Relaxed structures: BeBr2

In BeBr2, one Be atom in 10 was replaced by B, Ag or Sb. All runs used one cell of 30 atoms, in which the atoms and the lattice relaxed.

BeBr2 (C2/c), relaxed in PBE+D3(BJ) (VASP):
{"group": "C2/c", "cell": {"a": 7.794, "b": 10.45, "c": 5.502, "beta": 134.9}, "sites": [["Be", "4e", 0, 0, 0.25], ["Br", "8f", 0.2179, 0.1154, 0.2178]]}

B substituting for Be in BeBr2 (C2/c), 1 in 10, spin-polarized, relaxed in PBE+D3(BJ) (VASP):
{"group": "C2", "cell": {"a": 17.535, "b": 10.326, "c": 12.275, "beta": 133.85}, "sites": [["B", "2a", 0, 0.0284, 0], ["Be", "2b", 0, 0.5583, 0.5], ["Be", "4c", 0.097, 0.5559, 0.798], ["Be", "4c", 0.1138, 0.0419, 0.3134], ["Be", "4c", 0.1982, 0.5517, 0.0971], ["Be", "4c", 0.2004, 0.051, 0.6036], ["Br", "4c", 0.0305, 0.1448, 0.8952], ["Br", "4c", 0.0378, 0.4421, 0.3931], ["Br", "4c", 0.0655, 0.6723, 0.9124], ["Br", "4c", 0.0703, 0.9305, 0.4151], ["Br", "4c", 0.1334, 0.6743, 0.6909], ["Br", "4c", 0.1615, 0.1606, 0.7123], ["Br", "4c", 0.1618, 0.438, 0.2071], ["Br", "4c", 0.1623, 0.9358, 0.2213], ["Br", "4c", 0.2287, 0.4335, 0.9828], ["Br", "4c", 0.2328, 0.1741, 0.4944]]}

Ag substituting for Be in BeBr2 (C2/c), 1 in 10, spin-polarized, relaxed in PBE+D3(BJ) (VASP):
{"group": "C2", "cell": {"a": 17.847, "b": 10.142, "c": 12.598, "beta": 133.9}, "sites": [["Ag", "2a", 0, 0.1649, 0], ["Be", "2b", 0, 0.1067, 0.5], ["Be", "4c", 0.088, 0.5899, 0.7978], ["Be", "4c", 0.1075, 0.5951, 0.2998], ["Be", "4c", 0.1982, 0.1028, 0.6042], ["Be", "4c", 0.219, 0.0941, 0.1078], ["Br", "4c", 0.03, 0.4771, 0.8783], ["Br", "4c", 0.05, 0.7042, 0.3816], ["Br", "4c", 0.0626, 0.2223, 0.4288], ["Br", "4c", 0.0743, 0.0033, 0.9196], ["Br", "4c", 0.1369, 0.9898, 0.6782], ["Br", "4c", 0.1476, 0.4641, 0.73], ["Br", "4c", 0.1621, 0.7193, 0.2227], ["Br", "4c", 0.189, 0.2068, 0.2245], ["Br", "4c", 0.2204, 0.7163, 0.9632], ["Br", "4c", 0.2464, 0.4792, 0.4727]]}

Sb substituting for Be in BeBr2 (C2/c), 1 in 10, spin-polarized, relaxed in PBE+D3(BJ) (VASP):
{"group": "C2", "cell": {"a": 17.576, "b": 10.757, "c": 12.014, "beta": 130.63}, "sites": [["Be", "2b", 0, 0.104, 0.5], ["Be", "4c", 0.0802, 0.5891, 0.787], ["Be", "4c", 0.1161, 0.5967, 0.3163], ["Be", "4c", 0.1911, 0.0993, 0.5888], ["Be", "4c", 0.236, 0.0963, 0.1401], ["Br", "4c", 0.0114, 0.4779, 0.8551], ["Br", "4c", 0.0449, 0.7115, 0.3766], ["Br", "4c", 0.0605, 0.2121, 0.4175], ["Br", "4c", 0.1014, 0.9823, 0.9941], ["Br", "4c", 0.1299, 0.9922, 0.6699], ["Br", "4c", 0.1342, 0.4773, 0.699], ["Br", "4c", 0.1765, 0.7083, 0.2381], ["Br", "4c", 0.2062, 0.2383, 0.2347], ["Br", "4c", 0.215, 0.6867, 0.9688], ["Br", "4c", 0.2485, 0.4897, 0.4927], ["Sb", "2a", 0, 0.1808, 0]]}
